Crystal record: Ti4AuAsC2 (P-6m2)

Ti4AuAsC2 was derived from Ti4AuAsN2 (P-6m2) by replacing N by C.

We optimised the atoms and lattice with plane-wave r2SCAN in our DFT code, keeping the symmetry. For comparison we relaxed it with PBEsol (our DFT code).

Computing times, on virtual CPUs of a shared AMD EPYC server
Method | k-points | One run
r2SCAN (our DFT code) | 14×14×3 | 50 s on 1 CPU
PBEsol (our DFT code) | 14×14×3 | 38 s on 1 CPU
OFR2 (VASP) | 14×14×3 | not given
r2SCAN+rVV10 (VASP) | 14×14×3 | not given
HSE06 (our DFT code) | 11×11×3 | 40 s on 6 CPUs
One run is the wall time to compute the 8-atom cell from scratch, at fixed geometry with those k-points, plus any analysis of its bands, orbitals and charges, which differs between methods.

The formation energy's elemental references include diamond-cubic C. The resistivity is only the part that phonons cause in a perfect, ordered crystal, by the Boltzmann equation with harmonic phonons and no thermal expansion. In tests, half of 74 compounds measured 1.1 to 2 times r2SCAN's value, or 1.2 to 2.1 times PBEsol's, in part from their defects. A quarter measured more, carbides often several times as much, and a few about a third less than was computed. Spin-orbit coupling is left out, and can matter with Au: in tests with Ta, W, Re, Ir and Pt, leaving it out put the resistivity 4 to 36% low. With a mean free path under about 3 nm a real metal's resistivity begins to saturate. That is left out, and may be why PBEsol puts titanium's and vanadium's about 25% high. Vanadium's is 60% high in r2SCAN, which makes its coupling too strong. The mean over directions is the inverse of the mean conductivity, and is near a polycrystal's value.

The crystal is hexagonal, P-6m2 (No. 187), with a = 3.132 Å, c = 12.782 Å. Its sites are C 2h (1/3, 2/3, 0.2611); Ti 2i (2/3, 1/3, 0.3518), 2g (0, 0, 0.1723); As 1b (0, 0, 1/2); Au 1e (2/3, 1/3, 0).

At 0 K, r2SCAN finds no imaginary vibration in a supercell of 400 atoms.

Formation energy (eV/atom): r2SCAN gives −0.901, PBEsol gives −0.847
Volume per atom (Å³): r2SCAN gives 13.57, PBEsol gives 13.22
Resistivity from phonons at 300 K (mean over directions), in μΩ cm: r2SCAN gives 62.6, PBEsol gives 63.0
Bulk modulus (GPa): PBEsol gives 177

It has no band gap in r2SCAN, and the states at the Fermi level are mainly Ti d. It has none in HSE06 either.